Relaxed structures: Ca4GeP

In Ca4GeP, a fraction x of the Ge atoms was replaced by Sn. Every composition used one cell of 12 atoms with 2 of these sites, and the atoms and the lattice relaxed.

Ca4GeP (P4/mmm), relaxed in HSE06 (our DFT code):
{"group": "P4/mmm", "cell": {"a": 4.966, "c": 6.991}, "sites": [["Ca", "4i", 0, 0.5, 0.2527], ["Ge", "1a", 0, 0, 0], ["P", "1d", 0.5, 0.5, 0.5]]}

Ca4GeP (P4/mmm), relaxed in LDA (CP2K):
{"group": "P4/mmm", "cell": {"a": 4.882, "c": 6.878}, "sites": [["Ca", "4i", 0, 0.5, 0.2526], ["Ge", "1a", 0, 0, 0], ["P", "1d", 0.5, 0.5, 0.5]]}

Ca8SnGeP2 (I4/mmm), relaxed in PBEsol (our DFT code):
{"group": "I4/mmm", "cell": {"a": 7.031, "c": 14.006}, "sites": [["Ca", "16m", 0.245, 0.245, 0.3709], ["Ge", "2b", 0, 0, 0.5], ["P", "4d", 0, 0.5, 0.25], ["Sn", "2a", 0, 0, 0]]}

Ca8SnGeP2 (I4/mmm), relaxed in HSE06 (our DFT code):
{"group": "I4/mmm", "cell": {"a": 7.116, "c": 14.174}, "sites": [["Ca", "16m", 0.2452, 0.2452, 0.371], ["Ge", "2b", 0, 0, 0.5], ["P", "4d", 0, 0.5, 0.25], ["Sn", "2a", 0, 0, 0]]}

Ca8SnGeP2 (I4/mmm), relaxed in LDA (CP2K):
{"group": "I4/mmm", "cell": {"a": 6.989, "c": 13.92}, "sites": [["Ca", "16m", 0.2453, 0.2453, 0.3712], ["Ge", "2b", 0, 0, 0.5], ["P", "4d", 0, 0.5, 0.25], ["Sn", "2a", 0, 0, 0]]}

Ca4SnP (P4/mmm), relaxed in LDA (CP2K):
{"group": "P4/mmm", "cell": {"a": 4.993, "c": 7.066}, "sites": [["Ca", "4i", 0, 0.5, 0.2625], ["P", "1d", 0.5, 0.5, 0.5], ["Sn", "1a", 0, 0, 0]]}
